Relaxed structures: PbO

One point defect at a time was put into PbO: O vacancy; Pb vacancy; Li interstitial. The perfect cell has 32 atoms. Its lattice was held, and the atoms relaxed.

A neutral O vacancy in PbO (P4/nmm), 32-atom cell, relaxed in rev-vdW-DF2 (VASP):
{"group": "I-42m", "cell": {"a": 11.406, "c": 10.08}, "sites": [["O", "2b", 0, 0, 0.5], ["O", "4c", 0, 0.5, 0], ["O", "8f", 0, 0.2503, 0], ["O", "8g", 0, 0.2492, 0.5], ["O", "8i", 0.2488, 0.2488, 0.0033], ["Pb", "8i", 0.1216, 0.1216, 0.116], ["Pb", "8i", 0.125, 0.125, 0.6188], ["Pb", "16j", 0.125, 0.3734, 0.382]]}

A neutral Pb vacancy in PbO (P4/nmm), 32-atom cell, relaxed in rev-vdW-DF2 (VASP) (doubtful):
{"group": "I4mm", "cell": {"a": 11.406, "c": 10.08}, "sites": [["O", "8c", 0.1256, 0.1256, 0.6309], ["O", "8c", 0.1366, 0.1366, 0.1323], ["O", "16e", 0.1218, 0.3771, 0.6203], ["Pb", "2a", 0, 0, 0.514], ["Pb", "4b", 0, 0.5, 0.0039], ["Pb", "8c", 0.25, 0.25, 0.009], ["Pb", "8d", 0, 0.2442, 0.2361], ["Pb", "8d", 0, 0.2546, 0.7439]]}

A neutral Li interstitial in PbO (P4/nmm), 32-atom cell, spin-polarized, relaxed in rev-vdW-DF2 (VASP):
{"group": "I4mm", "cell": {"a": 11.406, "c": 10.08}, "sites": [["Li", "2a", 0, 0, 0.7713], ["O", "8c", 0.1186, 0.1186, 0.8665], ["O", "8c", 0.125, 0.125, 0.3762], ["O", "16e", 0.125, 0.3749, 0.8749], ["Pb", "2a", 0, 0, 0.0163], ["Pb", "2a", 0, 0, 0.4899], ["Pb", "4b", 0, 0.5, 0.4956], ["Pb", "8c", 0.2469, 0.2469, 0.9919], ["Pb", "8d", 0, 0.2495, 0.256], ["Pb", "8d", 0, 0.258, 0.7516]]}
